CsK2LaI6 (R3)

CsK2LaI6 was built from CsRb2YI6 (R3) by replacing Y by La, then replacing Rb by K.

Method
HSE06: hybrid DFT (our DFT code), gave the structure
r2SCAN: meta-GGA DFT (our DFT code), relaxed for itself
DD-PBE0+SOC: dielectric-dependent hybrid DFT (our DFT code), at the HSE06 geometry
SevenNet-0: machine-learned potential, relaxed for itself

Computing times, on virtual CPUs of a shared AMD EPYC server
Method | k-points | One run
HSE06 (our DFT code) | 3×3×3 | 74 s on 4 CPUs
r2SCAN (our DFT code) | 3×3×3 | 59 s on 1 CPU
r2SCAN (Quantum ESPRESSO) | 3×3×3 | not given
mBEEF (VASP) | 3×3×3 | not given
DD-PBE0+SOC (our DFT code) | 2×2×2 | 2.2 min on 6 CPUs
SevenNet-0 | n/a | under 1 s on 1 CPU
One run is the wall time to compute the 10-atom cell from scratch, at fixed geometry with those k-points, plus any analysis of its bands, orbitals and charges, which differs between methods. One run of DD-PBE0+SOC (our DFT code) leaves out the run for its permittivity.

The formation energy's elemental references include the I2 molecule. DD-PBE0 is a dielectric-dependent global hybrid on PBE, whose share of exact exchange is 1/ε∞. By the cell's electronic permittivity in r2SCAN, 1/ε∞ is 35.3%.

Structure
The crystal is trigonal, R3 (No. 146, hexagonal axes), with a = 8.910 Å, c = 23.748 Å. Its sites are K 3a (0, 0, 0.1929), 3a (0, 0, 0.7081); La 3a (0, 0, 0.5102); I 9b (0.3033, 0.3765, 0.2622), 9b (0.0420, 0.3530, 0.1055); Cs 3a (0, 0, 0.9937). Cs has 6 I at 3.78 to 3.99 Å; K has 6 I at 3.49 to 3.64 Å; La has 6 I at 3.19 Å.

Properties
Property | Method and value
Band gap (eV) | HSE06 gives 4.75, r2SCAN gives 3.67, DD-PBE0+SOC gives 5.91
Formation energy (eV/atom) | HSE06 gives −1.770, r2SCAN gives −1.882, SevenNet-0 gives −1.679
Volume per atom (Å³) | HSE06 gives 54.43, r2SCAN gives 53.28, SevenNet-0 gives 56.10
Bulk modulus (GPa) | SevenNet-0 gives 7
Shear modulus (GPa) | SevenNet-0 gives 1
Debye temperature from elasticity (K) | SevenNet-0 gives 59

Local-orbital LDA in the program CP2K disagrees on the volume per atom, giving 46.75 Å³.

Stability
At 0 K, HSE06 finds no imaginary vibration at the zone centre, though PBEsol in our DFT code finds a vibration that is very soft or unstable.